Relaxed structures from a DFT study of interstitial Si in BeO (P63mc)

They can include metastable forms and reference structures, such as a clean host or a free molecule. Learned potentials proposed many of the starting structures, and made any amorphous part.

A periodic cell (Be52O52Si), relaxed in DD-RSH-CAM:
105
Lattice="6.7271 6.991 0 -2.6908 9.3213 0 4.0363 2.3303 8.741" pbc="T T T"
Be -0.022 6.194 0.003
Be 1.321 8.546 0.004
Be 4.013 8.559 0.021
Be 4.019 13.18 0
O -1.352 8.426 1.531
O 6.629 8.636 1.477
O 0.083 10.961 1.464
O 1.335 3.868 1.642
O 4.042 3.915 1.626
O -0.014 6.167 1.639
O 2.677 6.215 1.646
O 5.387 6.23 1.638
Be -1.354 10.257 1.625
O 2.668 10.855 1.648
O 5.344 10.88 1.633
O 4.008 13.162 1.636
O 1.309 8.543 1.656
O 4.015 8.544 1.665
Be 2.709 3.132 2.148
Be 5.392 7.793 2.143
Be 1.302 10.11 2.146
Be 4.009 14.7 2.147
Be 1.345 5.412 2.174
Be 4.037 5.46 2.166
Be -0.007 7.695 2.162
Be 2.67 7.764 2.179
Be 4.01 10.094 2.177
Be 6.689 10.119 2.16
Be 2.663 12.41 2.166
Be 5.354 12.409 2.174
Si 5.387 16.737 3.504
O 2.759 3.196 3.815
O 1.37 5.377 3.827
O 4.046 5.48 3.824
O 0.078 7.554 3.829
O 2.68 7.766 3.829
O 5.455 7.799 3.842
O 1.226 10.097 3.845
O 3.993 10.082 3.834
O 6.637 10.188 3.817
O 2.644 12.365 3.831
O 5.343 12.408 3.831
O 3.93 14.571 3.825
Be 1.345 3.853 4.369
Be 4.061 3.949 4.353
Be 2.681 6.205 4.355
Be 5.4 6.207 4.369
Be 1.3 8.492 4.379
Be 3.999 8.533 4.367
Be 2.662 10.841 4.373
Be 5.32 10.908 4.362
Be 3.967 13.104 4.371
Be 6.765 13.079 4.369
Be 5.376 15.055 4.477
Be 6.526 8.807 4.607
Be 0.174 11.138 4.603
O 8.056 8.463 4.705
O 4.049 3.924 6.019
O 2.667 6.21 6.004
O 5.371 6.237 6.009
O 1.319 8.532 6.021
O 3.977 8.532 6.011
O 2.709 10.864 6.021
O 5.35 10.895 6.012
O 8.058 10.857 6.034
O 4.013 13.19 6.026
O 6.722 13.171 6.017
O 5.373 15.461 6.053
O 6.507 8.639 6.202
O 0.194 10.967 6.188
Be 8.058 7.837 6.373
Be 4.029 5.469 6.526
Be 2.654 7.757 6.545
Be 4.035 10.087 6.542
Be 2.678 12.423 6.55
Be 5.37 12.423 6.538
Be 2.705 3.155 6.609
Be 5.294 7.769 6.619
Be 1.392 10.078 6.606
Be 6.675 10.148 6.636
Be 8.063 12.413 6.554
Be 6.719 14.736 6.578
Be 4.008 14.771 6.555
O 4.015 5.474 8.156
O 6.706 5.469 8.166
O 2.668 7.761 8.194
O 5.34 7.753 8.243
O 8.061 7.788 8.178
O 4.043 10.075 8.178
O 9.38 10.126 8.209
O 2.674 12.429 8.22
O 5.386 12.419 8.166
O 8.059 12.43 8.205
O 6.713 14.743 8.209
O 8.071 17.049 8.217
O 6.707 10.131 8.255
Be 3.96 3.942 8.642
Be 4.09 13.253 8.626
Be 5.361 6.217 8.735
Be 6.716 8.543 8.72
Be 9.401 8.544 8.703
Be 2.686 10.803 8.69
Be 6.715 13.198 8.734
Be 9.395 13.213 8.727
Be 5.373 15.57 8.702

A periodic cell (Be52O52Si, charge -1, net moment 1 μB), relaxed in DD-RSH-CAM:
105
Lattice="6.7271 6.991 0 -2.6908 9.3213 0 4.0363 2.3303 8.741" pbc="T T T"
Be 5.387 6.206 0.009
Be 1.324 8.54 0.011
Be -0.017 10.873 0.015
Be 1.321 13.218 0.006
Be 4.011 13.217 0.003
O 1.289 3.738 1.425
O -0.162 6.257 1.425
O 2.778 6.267 1.52
Be 1.157 5.338 1.632
O 5.399 6.212 1.64
O -1.343 8.549 1.644
O 6.717 8.519 1.634
O 4.052 8.571 1.629
O 2.676 10.878 1.643
O 5.368 10.883 1.611
O 3.987 13.216 1.64
O 3.994 3.893 1.651
O 1.336 8.532 1.657
O -0.01 10.874 1.655
Be 6.71 10.073 2.139
Be 5.338 12.445 2.14
Be 2.629 3.137 2.181
Be 4.043 5.451 2.184
Be 0.004 7.716 2.178
Be 2.715 7.783 2.175
Be 5.38 7.767 2.164
Be -1.346 10.092 2.178
Be 1.335 10.095 2.18
Be 4.038 10.119 2.166
Be 2.65 12.432 2.172
Be 4.041 14.767 2.179
Si 1.618 5.609 3.483
O 4.26 5.461 3.844
O 5.408 7.77 3.828
O 8.077 7.764 3.833
O 2.842 7.969 3.841
O 6.69 9.998 3.8
O 1.35 10.089 3.826
O 4.073 10.175 3.825
O 2.638 12.43 3.82
O 5.256 12.476 3.798
O 4.086 14.775 3.835
O 2.658 3.053 3.865
O -0.032 7.778 3.868
Be 2.689 10.887 4.348
Be 3.955 13.215 4.344
Be 4.002 3.91 4.363
Be 5.488 6.231 4.374
Be 3.066 6.444 4.445
Be 1.381 8.527 4.363
Be 6.717 8.508 4.353
Be 4.12 8.663 4.367
Be 0.022 10.839 4.372
Be 5.422 10.935 4.359
Be 5.392 15.565 4.374
Be 7.972 10.618 4.557
Be 6.431 13.269 4.571
O 7.415 12.074 4.744
O 4.016 3.87 6.016
O 5.388 6.222 6.029
O 2.742 6.254 6.03
O 1.34 8.546 6.018
O 6.703 8.526 6.021
O 4.056 8.579 6.027
O 2.687 10.882 6.002
O 5.392 10.909 6.026
O 3.976 13.211 6.008
O 5.351 15.585 6.019
O 6.756 17.815 6.024
O 8.11 10.637 6.179
O 6.517 13.374 6.196
Be 7.989 12.393 6.299
Be 4.015 5.418 6.539
Be 2.671 7.775 6.54
Be 5.375 7.767 6.545
Be 8.067 7.778 6.545
Be 1.36 10.082 6.546
Be 4.044 10.137 6.528
Be 2.665 12.433 6.543
Be 4.037 14.761 6.535
Be 2.723 3.031 6.61
Be 6.706 10.063 6.603
Be 5.31 12.46 6.622
Be 6.679 14.84 6.618
O 3.995 5.4 8.148
O 2.637 7.765 8.148
O 6.739 5.417 8.159
O 5.358 7.759 8.203
O 8.079 7.77 8.179
O 4.018 10.132 8.155
O 6.691 10.105 8.211
O 9.434 10.069 8.239
O 2.679 12.431 8.2
O 5.341 12.42 8.248
O 8.038 12.425 8.175
O 6.705 14.804 8.249
O 8.08 17.09 8.201
Be 5.356 6.125 8.609
Be 3.942 8.584 8.608
Be 4.024 3.866 8.74
Be 6.762 8.57 8.694
Be 2.684 10.883 8.737
Be 8.066 10.893 8.709
Be 6.718 13.206 8.714
Be 9.373 13.191 8.676

A periodic cell (Be52O52Si, charge -2), relaxed in DD-RSH-CAM:
105
Lattice="6.7271 6.991 0 -2.6908 9.3213 0 4.0363 2.3303 8.741" pbc="T T T"
Be 0.069 1.457 0.001
Be 4.034 8.478 0.035
Be 2.77 10.933 0.049
Be 1.268 13.222 0.027
Be 5.446 10.506 0.243
Be 3.769 13.415 0.251
O 0.052 6.23 1.614
O -1.331 8.526 1.65
O 1.376 8.563 1.644
O 0.009 10.878 1.637
O 1.33 3.862 1.653
O 3.982 3.888 1.683
O 2.706 6.205 1.651
O 5.388 6.235 1.658
O 4.039 8.487 1.697
O 6.769 8.489 1.671
O 2.717 10.891 1.694
O 5.409 10.665 1.85
O 3.882 13.311 1.857
Be 5.308 12.373 1.957
Be 2.674 3.112 2.193
Be 1.335 5.418 2.164
Be 4.061 5.428 2.17
Be 2.697 7.747 2.181
Be 0.007 7.752 2.161
Be 5.404 7.754 2.199
Be 4.024 10.044 2.246
Be -1.309 10.07 2.186
Be 1.363 10.129 2.156
Be 6.773 10.032 2.269
Be 2.639 12.439 2.26
Be 4.034 14.807 2.271
O 2.701 3.121 3.841
O 1.356 5.417 3.788
O 4.118 5.405 3.769
O 0.007 7.767 3.786
O 2.706 7.756 3.812
O 5.424 7.76 3.831
O 8.11 7.765 3.84
O 1.351 10.164 3.757
O 5.382 12.413 3.81
O 4.025 10.088 3.863
O 6.778 10.074 3.889
O 2.69 12.415 3.885
O 4.075 14.792 3.892
Be 1.319 8.618 4.245
Be 2.75 6.134 4.254
Be 4.084 8.548 4.325
Be 6.718 13.187 4.337
Be 1.37 3.901 4.416
Be 4.061 3.875 4.386
Be 5.416 6.21 4.39
Be 6.768 8.535 4.398
Be 0.015 10.897 4.37
Be 2.697 10.873 4.386
Be 5.404 10.887 4.354
Be 4.073 13.197 4.361
Be 5.43 15.537 4.418
O 2.899 6.058 5.775
O 1.33 8.788 5.763
O 4.101 8.552 5.913
O 6.694 13.181 5.943
O 4.088 3.841 6.022
O 5.438 6.205 6.028
O 6.762 8.546 6.02
O 9.418 8.597 6.009
O 2.732 10.892 6.027
O 5.415 10.876 6.007
O 8.106 10.891 6.037
O 4.064 13.208 6.027
O 5.422 15.556 6.042
Be 2.65 7.73 6.104
Be 4.099 5.393 6.534
Be 5.41 7.76 6.545
Be 4.072 10.094 6.533
Be 6.773 10.121 6.546
Be 1.354 10.153 6.527
Be 5.427 12.442 6.533
Be 2.699 3.136 6.56
Be 8.108 7.767 6.559
Be 2.74 12.418 6.56
Be 8.171 12.637 6.638
Be 6.961 14.738 6.634
Be 4.098 14.767 6.561
O 8.366 14.151 7.112
O 4.112 5.26 8.211
O 6.704 5.436 8.212
O 5.543 7.775 8.185
O 8.101 7.794 8.222
O 6.752 10.078 8.212
O 9.428 10.099 8.223
O 4.172 10.215 8.178
O 2.751 12.379 8.21
O 5.447 12.48 8.209
O 8.005 17.209 8.204
Si 2.635 7.71 8.336
O 8.069 12.268 8.343
O 6.589 14.844 8.34
Be 5.34 6.203 8.727
Be 6.796 8.546 8.736
Be 9.412 8.597 8.74
Be 4.316 8.695 8.664
Be 2.722 10.816 8.722
Be 5.46 10.953 8.725
Be 4.068 13.209 8.723

A periodic cell (Be52O52Si, charge -3, net moment 1 μB), relaxed in DD-RSH-CAM:
105
Lattice="6.7271 6.991 0 -2.6908 9.3213 0 4.0363 2.3303 8.741" pbc="T T T"
Be 1.368 8.534 0
Be 1.322 3.789 0.07
O 1.28 5.335 0.081
Be -0.049 6.187 0.086
O 5.366 6.13 1.48
O 6.781 8.537 1.473
O 3.993 8.587 1.497
O 4.018 3.866 1.61
O -1.374 8.533 1.607
O 1.321 8.536 1.628
O 0.038 10.843 1.588
O 2.683 10.875 1.602
O 5.385 10.864 1.624
O 4.005 13.181 1.623
O 1.372 3.731 1.692
Be 1.39 5.422 1.737
O -0.105 6.247 1.708
O 2.741 6.233 1.795
Be 5.363 7.742 1.82
Be -1.327 10.083 2.112
Be 4.034 10.077 2.135
Be 3.996 14.751 2.126
Be 2.705 3.059 2.192
Be 4.011 5.443 2.165
Be 2.688 7.737 2.153
Be -0.036 7.764 2.183
Be 1.358 10.073 2.155
Be 6.742 10.062 2.174
Be 2.667 12.42 2.151
Be 5.357 12.413 2.196
O 5.592 17.058 3.714
O 2.722 3.061 3.826
O 3.989 5.305 3.837
O -0.071 7.76 3.814
O 2.509 7.79 3.792
Si 5.455 7.834 3.821
O 1.398 10.083 3.791
O 3.998 10.136 3.773
O 6.807 10.233 3.766
O 2.685 12.421 3.798
O 5.359 12.403 3.818
O 4.015 14.677 3.797
O 1.332 5.477 3.878
Be 2.647 6.223 4.301
Be 1.238 8.534 4.347
Be 5.405 10.841 4.341
Be 4.049 13.152 4.347
Be 6.732 13.185 4.33
Be 5.335 15.552 4.318
Be 4.012 3.816 4.367
Be 1.38 3.989 4.382
Be 3.66 8.645 4.409
Be 7.155 8.734 4.353
Be 0.106 10.852 4.364
Be 2.704 10.897 4.376
Be 5.303 5.886 4.465
O 7.51 8.886 5.767
Be 5.069 7.721 5.895
O 4.051 3.868 6.008
O 2.689 6.253 6.009
O 1.229 8.51 6
O 3.634 8.598 5.951
O 0.24 10.825 5.996
O 2.696 10.929 5.954
O 5.416 10.888 5.954
O 8.21 11.042 5.989
O 4.045 13.201 5.99
O 6.691 13.221 6.003
O 5.336 15.539 5.963
O 5.32 6.082 6.064
Be 2.676 3.091 6.473
Be 8.256 7.791 6.45
Be 6.655 9.917 6.506
Be 1.484 10.084 6.51
Be 2.708 12.385 6.501
Be 5.384 12.392 6.507
Be 8.081 12.472 6.503
Be 4.014 14.756 6.549
Be 6.655 14.754 6.515
Be 3.976 5.399 6.556
Be 2.539 7.748 6.559
Be 4.436 9.748 6.692
O 5.638 8.692 6.885
O 8.03 7.743 8.076
O 9.412 10.073 8.145
O 2.714 12.399 8.149
O 4.004 5.416 8.181
O 6.712 5.413 8.187
O 2.654 7.753 8.215
Be 6.492 8.508 8.177
O 6.746 10.169 8.188
O 5.381 12.418 8.17
O 8.066 12.474 8.164
O 6.688 14.764 8.179
O 8.102 17.052 8.164
O 4.053 10.064 8.253
Be 4.054 3.858 8.636
Be 9.379 8.497 8.619
Be 8.042 10.897 8.639
Be 2.702 10.847 8.692
Be 4.048 13.179 8.699
Be 6.715 13.207 8.699
Be 9.403 13.197 8.725
Be 8.048 15.525 8.721
Be 5.339 15.554 8.702

A periodic cell (Be52O52Si, charge -4), relaxed in DD-RSH-CAM:
105
Lattice="6.7271 6.991 0 -2.6908 9.3213 0 4.0363 2.3303 8.741" pbc="T T T"
Be 1.367 8.528 0.004
Be 1.319 3.788 0.078
O 1.281 5.333 0.098
Be -0.047 6.182 0.095
O 5.366 6.121 1.461
O 6.78 8.533 1.466
O 3.981 8.592 1.477
O 4.017 3.866 1.608
O -1.375 8.53 1.607
O 1.32 8.536 1.628
O 0.033 10.84 1.589
O 2.674 10.876 1.594
O 5.385 10.861 1.625
O 4.004 13.173 1.618
O 1.372 3.724 1.697
O -0.109 6.247 1.714
Be 1.395 5.425 1.78
O 2.748 6.239 1.8
Be 5.356 7.746 1.859
Be -1.344 10.081 2.121
Be 3.991 14.752 2.146
Be 2.707 3.058 2.194
Be 4.024 5.457 2.185
Be 2.704 7.745 2.17
Be -0.038 7.767 2.192
Be 6.736 10.048 2.191
Be 1.353 10.073 2.156
Be 4.033 10.074 2.151
Be 2.664 12.42 2.152
Be 5.356 12.406 2.205
O 5.59 17.069 3.712
O 2.724 3.062 3.823
O 3.996 5.294 3.838
O -0.067 7.767 3.816
O 2.52 7.817 3.794
Si 5.439 7.825 3.842
O 1.385 10.091 3.787
O 3.946 10.224 3.763
O 6.836 10.265 3.77
O 2.672 12.438 3.793
O 5.379 12.385 3.822
O 4.064 14.596 3.79
O 1.353 5.499 3.862
Be 2.688 6.249 4.294
Be 1.247 8.54 4.345
Be 5.398 10.802 4.333
Be 4.061 13.125 4.346
Be 6.739 13.188 4.32
Be 5.301 15.558 4.309
Be 4.014 3.828 4.368
Be 1.394 4.005 4.375
Be 5.365 5.931 4.43
Be 3.728 8.703 4.386
Be 7.114 8.746 4.354
Be 0.094 10.854 4.36
Be 2.679 10.924 4.373
Be 5.087 7.698 5.848
O 7.507 8.901 5.769
O 4.045 3.864 6.012
O 2.696 6.264 6.011
O 1.222 8.509 6.001
O 3.616 8.63 5.951
O 0.231 10.818 5.995
O 2.671 10.946 5.953
O 5.411 10.875 5.959
O 8.229 11.057 5.978
O 4.052 13.183 5.997
O 6.694 13.216 5.998
O 5.335 15.534 5.964
O 5.328 6.046 6.089
Be 8.243 7.79 6.439
Be 2.672 3.091 6.468
Be 2.548 7.761 6.548
Be 6.623 9.893 6.508
Be 1.479 10.083 6.505
Be 2.702 12.39 6.501
Be 5.385 12.38 6.503
Be 8.091 12.478 6.496
Be 4.009 14.746 6.549
Be 6.652 14.752 6.508
Be 3.987 5.398 6.552
Be 4.44 9.723 6.693
O 5.632 8.662 6.886
O 8.022 7.735 8.069
O 9.408 10.068 8.139
O 3.999 5.413 8.187
O 6.713 5.407 8.195
O 2.656 7.751 8.218
Be 6.485 8.495 8.177
O 6.739 10.162 8.18
O 2.713 12.395 8.151
O 5.379 12.411 8.17
O 8.065 12.476 8.157
O 6.687 14.759 8.176
O 8.104 17.048 8.161
O 4.054 10.059 8.255
Be 4.049 3.856 8.637
Be 9.373 8.492 8.616
Be 8.037 10.893 8.633
Be 2.701 10.843 8.695
Be 4.045 13.176 8.703
Be 6.713 13.203 8.699
Be 9.403 13.194 8.729
Be 8.049 15.521 8.722
Be 5.338 15.55 8.705

A periodic cell (Be52O52Si, charge +3, net moment 1 μB), relaxed in HSE06:
105
Lattice="6.7271 6.991 0 -2.6908 9.3213 0 4.0363 2.3303 8.741" pbc="T T T"
Be 1.349 3.903 0
Be 2.696 6.226 0.009
Be 2.697 10.88 0.009
Be 1.354 13.209 0.008
O -1.25 8.483 1.546
O 5.368 6.212 1.625
O 6.721 8.661 1.551
O 1.356 3.901 1.66
O 4.031 3.878 1.665
O 0.016 6.207 1.653
O 2.702 6.225 1.66
O 1.37 8.547 1.661
O 4.043 8.565 1.654
O -0.051 10.844 1.673
O 2.683 10.88 1.667
O 5.372 10.909 1.655
O 4.034 13.21 1.651
Be 5.328 7.778 2.063
Si -1.437 10.045 2.1
Be 4.008 14.715 2.059
Be 2.693 3.178 2.212
Be 4.014 5.43 2.176
Be 1.365 5.452 2.187
Be 0.108 7.701 2.183
Be 2.711 7.766 2.188
Be 1.417 10.066 2.216
Be 4.041 10.123 2.192
Be 6.714 10.232 2.182
Be 2.686 12.426 2.194
Be 5.384 12.449 2.186
Be 6.69 6.971 3.537
O 2.687 3.1 3.845
O 1.351 5.442 3.839
O 4.011 5.423 3.845
O 0.04 7.752 3.833
O 2.714 7.774 3.841
O 1.349 10.102 3.848
O 4.048 10.103 3.845
O 6.725 10.148 3.831
O 5.375 12.461 3.843
O 5.434 7.758 3.872
O 8.072 7.768 3.864
O 2.695 12.442 3.85
O 4.047 14.813 3.877
Be 1.362 3.92 4.396
Be 4.029 3.872 4.388
Be 2.664 6.223 4.387
Be 1.384 8.544 4.396
Be 3.987 8.583 4.404
Be 0.095 10.927 4.439
Be 2.707 10.882 4.383
Be 5.364 10.924 4.384
Be 4.032 13.156 4.405
Be 6.75 13.174 4.391
Be 5.199 6.122 4.537
Be 6.65 8.774 4.534
Be 5.538 15.359 4.537
O 4.035 3.892 6.031
O 2.689 6.226 6.023
O 1.352 8.546 6.027
O 4.048 8.549 6.017
O 9.423 8.549 6.032
O 2.699 10.88 6.026
O 5.395 10.892 6.018
O 8.075 10.887 6.029
O 4.038 13.217 6.029
O 6.731 13.214 6.029
O 5.372 6.216 6.071
O 6.731 8.573 6.063
O 5.399 15.53 6.066
Be 4.061 10.103 6.542
Be 2.69 12.431 6.531
Be 2.681 3.12 6.556
Be 4.003 5.449 6.58
Be 2.697 7.773 6.566
Be 5.372 7.786 6.602
Be 8.085 7.779 6.591
Be 1.355 10.09 6.552
Be 6.735 10.145 6.603
Be 5.397 12.435 6.564
Be 8.076 12.443 6.569
Be 6.764 14.745 6.606
Be 4.036 14.754 6.596
O 6.729 5.436 8.226
O 4.031 5.47 8.196
O 2.698 7.782 8.207
O 5.392 7.775 8.22
O 8.074 7.769 8.212
O 4.069 10.091 8.177
O 6.737 10.113 8.224
O 9.414 10.108 8.201
O 2.691 12.433 8.208
O 5.384 12.434 8.217
O 8.074 12.442 8.215
O 6.734 14.76 8.229
O 8.077 17.088 8.198
Be 4.015 3.931 8.595
Be 2.724 10.837 8.584
Be 4.046 8.542 8.735
Be 9.411 8.544 8.693
Be 5.397 10.877 8.736
Be 8.065 10.901 8.728
Be 4.056 13.213 8.653
Be 9.407 13.231 8.736
Be 8.08 15.525 8.726

A periodic cell (Be52O52Si, charge +3, net moment 1 μB), relaxed in DD-RSH-CAM:
105
Lattice="6.7271 6.991 0 -2.6908 9.3213 0 4.0363 2.3303 8.741" pbc="T T T"
Be 1.347 3.903 0
Be 2.697 6.226 0.006
Be 2.696 10.879 0.008
Be 1.355 13.207 0.007
O -1.249 8.5 1.548
O 5.365 6.208 1.62
O 6.731 8.654 1.555
O 1.356 3.905 1.663
O 4.028 3.88 1.666
O 0.015 6.212 1.652
O 2.701 6.221 1.661
O 1.372 8.543 1.664
O 4.05 8.56 1.652
O -0.059 10.841 1.675
O 2.683 10.878 1.668
O 5.377 10.909 1.658
O 4.035 13.216 1.652
Be 5.33 7.769 2.057
Si -1.434 10.048 2.108
Be 4.006 14.721 2.051
Be 2.691 3.18 2.215
Be 4.014 5.431 2.178
Be 1.36 5.455 2.186
Be 0.107 7.702 2.183
Be 2.715 7.765 2.186
Be 1.417 10.062 2.216
Be 4.044 10.12 2.188
Be 6.717 10.232 2.182
Be 2.684 12.427 2.193
Be 5.385 12.451 2.186
Be 6.693 6.973 3.547
O 2.69 3.1 3.847
O 1.353 5.441 3.839
O 0.039 7.75 3.838
O 2.716 7.775 3.842
O 1.352 10.099 3.848
O 4.048 10.105 3.844
O 6.723 10.148 3.835
O 2.696 12.444 3.849
O 5.379 12.46 3.844
O 4.011 5.428 3.852
O 5.44 7.753 3.878
O 8.068 7.77 3.851
O 4.05 14.821 3.884
Be 1.362 3.92 4.396
Be 4.031 3.877 4.389
Be 2.662 6.224 4.387
Be 1.384 8.541 4.395
Be 3.982 8.588 4.407
Be 0.102 10.928 4.438
Be 2.705 10.885 4.383
Be 5.363 10.926 4.386
Be 4.035 13.151 4.406
Be 6.754 13.172 4.391
Be 5.199 6.122 4.54
Be 6.638 8.778 4.537
Be 5.537 15.347 4.54
O 4.033 3.893 6.032
O 2.689 6.224 6.024
O 1.352 8.545 6.026
O 4.049 8.547 6.017
O 9.422 8.55 6.029
O 2.697 10.88 6.025
O 5.39 10.889 6.021
O 8.074 10.886 6.027
O 4.039 13.217 6.028
O 6.734 13.213 6.029
O 5.368 6.214 6.07
O 6.729 8.574 6.06
O 5.4 15.529 6.062
Be 4.058 10.101 6.543
Be 2.689 12.433 6.527
Be 2.68 3.121 6.554
Be 4.002 5.449 6.585
Be 2.697 7.771 6.567
Be 5.371 7.784 6.603
Be 8.086 7.78 6.588
Be 1.355 10.091 6.552
Be 6.734 10.143 6.6
Be 5.398 12.434 6.561
Be 8.076 12.44 6.568
Be 6.764 14.744 6.606
Be 4.035 14.754 6.596
O 6.728 5.436 8.224
O 4.03 5.465 8.199
O 2.698 7.781 8.21
O 5.393 7.775 8.22
O 8.074 7.767 8.208
O 4.064 10.094 8.178
O 6.735 10.114 8.222
O 9.419 10.108 8.2
O 2.693 12.433 8.2
O 5.38 12.436 8.215
O 8.075 12.442 8.215
O 6.735 14.76 8.228
O 8.078 17.091 8.197
Be 4.019 3.929 8.598
Be 2.723 10.84 8.586
Be 4.053 13.213 8.648
Be 4.048 8.543 8.732
Be 9.409 8.543 8.689
Be 5.395 10.879 8.735
Be 8.065 10.899 8.724
Be 9.408 13.231 8.737
Be 8.08 15.526 8.724

A periodic cell (Be52O52Si, charge +1, net moment 1 μB), relaxed in r2SCAN with forces of up to 0.21 eV/Å left:
105
Lattice="6.7271 6.991 0 -2.6908 9.3213 0 4.0363 2.3303 8.741" pbc="T T T"
Be -0.009 6.212 0.012
Be 4.034 8.543 0.012
Be 4.038 13.179 0.018
O 6.62 8.485 1.439
O 0.138 10.821 1.417
O -1.344 8.503 1.491
O 1.345 3.911 1.604
O 2.689 6.205 1.65
O 5.371 6.188 1.645
O 1.352 8.53 1.648
O 4.015 3.851 1.657
O -0.003 6.223 1.662
O 4.031 8.529 1.663
O 2.722 10.853 1.659
O 5.413 10.852 1.656
O 4.039 13.188 1.668
Be 2.653 3.065 2.092
Be 6.77 10.06 2.099
Si -1.319 10.178 2.118
Be 1.346 5.449 2.167
Be 4.021 5.411 2.168
Be 2.689 7.748 2.177
Be 5.334 7.723 2.165
Be 0.013 7.765 2.184
Be 1.41 10.06 2.164
Be 4.064 10.082 2.185
Be 2.688 12.412 2.181
Be 5.393 12.415 2.187
Be 4.018 14.739 2.174
Be 1.349 2.184 3.595
O 4.031 5.421 3.826
O 1.346 5.461 3.84
O -0.015 7.794 3.834
O 2.688 7.766 3.83
O 5.378 7.761 3.848
O 1.36 10.095 3.846
O 4.059 10.087 3.838
O 2.688 12.424 3.837
O 5.393 12.423 3.835
O 4.049 14.777 3.829
O 2.651 3.076 3.905
O 6.775 10.067 3.894
Be 4.06 3.895 4.38
Be 2.703 6.229 4.368
Be 5.377 6.196 4.37
Be 1.348 8.524 4.377
Be 4.011 8.536 4.377
Be 2.728 10.871 4.371
Be 5.37 10.888 4.377
Be 4.048 13.214 4.362
Be 6.718 13.236 4.371
Be 5.382 15.574 4.42
Be 1.342 4.037 4.493
O 8.062 7.92 4.574
Be 0.185 10.804 4.639
Be 6.541 8.483 4.654
O 4.043 3.896 6.01
O 2.689 6.215 6.013
O 5.382 6.226 6.013
O 1.343 8.539 6.022
O 4.008 8.53 6.02
O 2.723 10.856 6.011
O 5.387 10.883 6
O 4.039 13.2 6.002
O 6.752 13.2 6.008
O 8.068 10.883 6.062
O 5.39 15.467 6.083
O 6.589 8.591 6.205
O 6.864 17.899 6.185
Be 4.041 5.45 6.529
Be 8.07 7.765 6.489
Be 4.061 10.084 6.539
Be 2.701 12.415 6.503
Be 5.406 12.428 6.513
Be 4.036 14.757 6.543
Be 2.706 3.123 6.589
Be 2.676 7.762 6.561
Be 5.312 7.757 6.637
Be 1.405 10.065 6.615
Be 6.696 10.127 6.629
Be 8.082 12.446 6.587
Be 6.731 14.741 6.579
O 2.697 12.413 8.138
O 5.427 12.405 8.135
O 4.037 5.438 8.166
O 6.72 5.436 8.173
O 2.691 7.757 8.216
O 5.351 7.753 8.245
O 8.068 7.752 8.202
O 4.062 10.083 8.175
O 6.73 10.108 8.247
O 9.386 10.088 8.186
O 8.088 12.428 8.221
O 6.734 14.739 8.225
O 8.085 17.048 8.219
Be 4 3.872 8.58
Be 2.704 10.834 8.624
Be 4.092 13.192 8.558
Be 5.379 6.21 8.706
Be 6.73 8.531 8.732
Be 9.406 8.519 8.713
Be 5.39 10.871 8.731
Be 6.741 13.194 8.739
Be 9.429 13.2 8.735
Be 5.382 15.53 8.721

A periodic cell (Be52O52Si, charge -1, net moment 1 μB), relaxed in r2SCAN with forces of up to 0.16 eV/Å left:
105
Lattice="6.7271 6.991 0 -2.6908 9.3213 0 4.0363 2.3303 8.741" pbc="T T T"
Be -0.002 6.212 0.014
Be 1.348 8.557 0.012
Be 4.04 8.566 0.019
Be 4.041 13.196 0.008
O 6.632 8.673 1.441
O 0.121 10.994 1.436
O -1.327 8.446 1.524
O 1.358 3.884 1.632
O 4.071 3.937 1.615
O 0.005 6.19 1.648
O 2.698 6.226 1.641
O 5.409 6.249 1.637
Be -1.334 10.3 1.649
O 2.692 10.869 1.642
O 5.365 10.9 1.627
O 4.034 13.186 1.639
O 1.333 8.561 1.656
O 4.035 8.556 1.657
Be 2.737 3.14 2.14
Be 1.362 5.426 2.175
Be 4.063 5.476 2.165
Be 0.004 7.746 2.191
Be 2.69 7.779 2.179
Be 5.437 7.806 2.174
Be 1.301 10.121 2.183
Be 4.03 10.103 2.177
Be 6.713 10.125 2.151
Be 2.691 12.425 2.164
Be 5.376 12.429 2.177
Be 4.045 14.75 2.171
Si 5.388 16.773 3.492
O 2.802 3.189 3.789
O 1.394 5.36 3.824
O 4.063 5.485 3.819
O 0.101 7.539 3.84
O 2.677 7.766 3.824
O 4.032 10.094 3.832
O 6.649 10.184 3.789
O 2.679 12.376 3.826
O 5.372 12.406 3.83
O 3.945 14.561 3.833
O 5.353 7.821 3.854
O 1.378 10.111 3.862
Be 4.091 3.949 4.34
Be 2.694 6.209 4.346
Be 5.429 6.238 4.349
Be 1.371 3.805 4.354
Be 1.305 8.52 4.366
Be 3.991 8.538 4.366
Be 2.714 10.851 4.374
Be 5.351 10.902 4.356
Be 3.999 13.108 4.37
Be 6.789 13.072 4.372
Be 0.204 11.079 4.545
Be 5.401 15.106 4.456
Be 6.541 8.758 4.555
O 8.08 8.545 4.754
O 4.076 3.933 6.006
O 2.685 6.213 5.999
O 5.389 6.247 5.998
O 1.338 8.536 6.02
O 3.974 8.543 6.019
O 2.757 10.876 6.028
O 5.379 10.902 6.009
O 8.083 10.854 6.024
O 4.043 13.203 6.026
O 6.748 13.171 6.022
O 5.399 15.478 6.051
O 6.496 8.633 6.198
O 0.256 10.96 6.179
Be 8.085 7.859 6.316
Be 4.053 5.477 6.509
Be 2.664 7.762 6.543
Be 4.067 10.093 6.546
Be 2.707 12.431 6.539
Be 5.396 12.428 6.535
Be 8.086 12.408 6.549
Be 4.032 14.792 6.539
Be 2.735 3.145 6.585
Be 5.295 7.772 6.615
Be 1.436 10.078 6.603
Be 6.698 10.14 6.62
Be 6.74 14.747 6.568
O 4.038 5.491 8.137
O 6.726 5.49 8.152
O 2.688 7.772 8.195
O 5.354 7.763 8.247
O 8.086 7.806 8.17
O 4.072 10.089 8.181
O 6.732 10.137 8.248
O 9.401 10.13 8.19
O 2.696 12.444 8.196
O 5.413 12.424 8.159
O 8.085 12.44 8.201
O 6.737 14.756 8.205
O 8.098 17.059 8.218
Be 3.982 3.953 8.621
Be 4.113 13.267 8.611
Be 5.382 6.227 8.73
Be 6.74 8.552 8.712
Be 9.427 8.556 8.703
Be 2.711 10.826 8.691
Be 6.735 13.209 8.738
Be 9.418 13.224 8.727
Be 5.397 15.588 8.692
